Nb3Co5Ni3 (Cm)

This crystal was derived from Nb3Co8 (C2/m; itself made from Mo3Al8 by substitution) by replacing 37.5% of the Co by Ni in an ordered pattern.

Method
We optimised the atoms and lattice with plane-wave PBE, keeping the symmetry. We then ran r2SCAN on the result. For comparison we relaxed it with the machine-learned potential MACE-MPA-0.

Computing times, on virtual CPUs of a shared Intel Xeon (Granite Rapids) server
Method | k-points | One run
PBE | 9×9×4 | 2 min on 16 CPUs
r2SCAN | 9×9×4 | 8.3 min on 6 CPUs
MACE-MPA-0 | n/a | under 1 s on 1 CPU
One run is the wall time to compute the 11-atom cell from scratch, at fixed geometry with those k-points, plus any analysis of its bands, orbitals and charges, which differs between methods.

The spins were started parallel, and another order may lie lower.

Structure
{"space_group": "Cm (No. 8)", "abc_angstrom": [8.181, 3.687, 9.476], "angles": [90, 106.03, 90], "sites": [["Co", "2a", 0.7282, 0, 0.0905], ["Co", "2a", 0.2726, 0, 0.91], ["Ni", "2a", 0.5446, 0, 0.8205], ["Ni", "2a", 0.4552, 0, 0.1808], ["Co", "2a", 0.8189, 0, 0.726], ["Co", "2a", 0.1778, 0, 0.2722], ["Co", "2a", 0.6389, 0, 0.4526], ["Ni", "2a", 0.3622, 0, 0.5461], ["Nb", "2a", 0.9997, 0, 0.9997], ["Nb", "2a", 0.8998, 0, 0.3523], ["Nb", "2a", 0.1021, 0, 0.6492]]}

Stability
At 0 K, MACE-MPA-0 finds no imaginary vibration in a supercell of 44 atoms. Its PBE energy of mixing from Nb3Co8 and Nb3Ni8 in the C2/m structure is +25 meV/atom.

Properties
Method | Formation energy (eV/atom) | Spin moment per atom (μB) | Volume per atom (Å³) | Bulk modulus (GPa)
PBE | −0.139 | 0.24 | 12.49 | n/a
MACE-MPA-0 | −0.136 | n/a | 12.61 | 221
r2SCAN | n/a | 0.39 | n/a | n/a

It has no band gap in PBE, and the states at the Fermi level are mainly Co d and Ni d.